Relaxed structures: TiS2

One point defect at a time was put into TiS2: Ti vacancy; S interstitial; O interstitial. The perfect cell has 27 atoms. Its lattice was held, and the atoms relaxed.

A neutral S interstitial in TiS2 (P-3m1), 27-atom cell, relaxed in PBE+D3(BJ) (VASP):
28
Lattice="5.0356 -2.9073 5.5172 0 -5.8146 -5.5172 5.0356 2.9073 -5.5172" pbc="T T T"
S 5.021 -4.827 -7.076
S 1.648 -4.828 -7.049
S 8.388 -4.807 -7
S 3.348 -1.918 -6.967
S 6.679 -1.918 -7.03
S 5.013 0.967 -6.967
Ti 5.035 -2.919 -5.602
Ti 3.341 0.009 -5.435
S 3.343 -3.903 -4.179
S 6.476 -3.98 -4.146
S 5.041 -0.972 -4.14
S 0.334 -4.069 -4.019
S 8.73 -3.102 -3.443
S 3.334 -1.935 -1.558
S 5 -4.861 -1.483
S 6.731 -1.948 -1.51
Ti 3.278 -5.769 -0.151
Ti 6.779 -5.77 -0.125
Ti 1.688 -2.901 -0.085
Ti 5.015 -2.85 -0.133
Ti 3.314 0.025 -0.132
Ti 6.654 -0.011 -0.133
S 5.008 -0.953 1.316
S 1.694 -0.944 1.338
S 6.658 -3.888 1.37
S 3.327 -3.618 1.371
S 8.375 -0.915 1.37
Ti 5.029 -2.985 5.392

A neutral O interstitial in TiS2 (P-3m1), 27-atom cell, relaxed in PBE+D3(BJ) (VASP):
28
Lattice="5.0356 -2.9073 5.5172 0 -5.8146 -5.5172 5.0356 2.9073 -5.5172" pbc="T T T"
Ti 4.966 -2.941 -10.938
S 1.627 -4.95 -6.911
S 8.293 -5.022 -6.902
S 4.95 -4.874 -6.899
S 6.698 -1.955 -6.91
S 3.355 -1.934 -6.934
S 4.974 0.916 -6.869
Ti 4.906 -2.958 -5.501
Ti 8.262 -2.991 -5.508
Ti 6.689 -0.025 -5.47
Ti 3.245 -5.795 -5.447
Ti 3.362 -0.034 -5.408
S 6.669 -3.917 -4.121
S 3.246 -3.841 -4.092
S 4.983 -1.018 -4.023
S 5.376 -4.207 -1.592
S 6.644 -1.978 -1.345
S 3.294 -1.929 -1.308
O 4.773 -5.741 -1.246
Ti 6.51 -5.764 -0.15
Ti 6.649 -0.03 0.045
Ti 4.99 -2.765 0.274
S 3.323 -3.975 1.445
S 4.994 -6.815 1.467
S 6.648 -3.966 1.482
S 1.622 -1.002 1.514
S 8.327 -1.009 1.51
S 4.979 -0.886 1.562
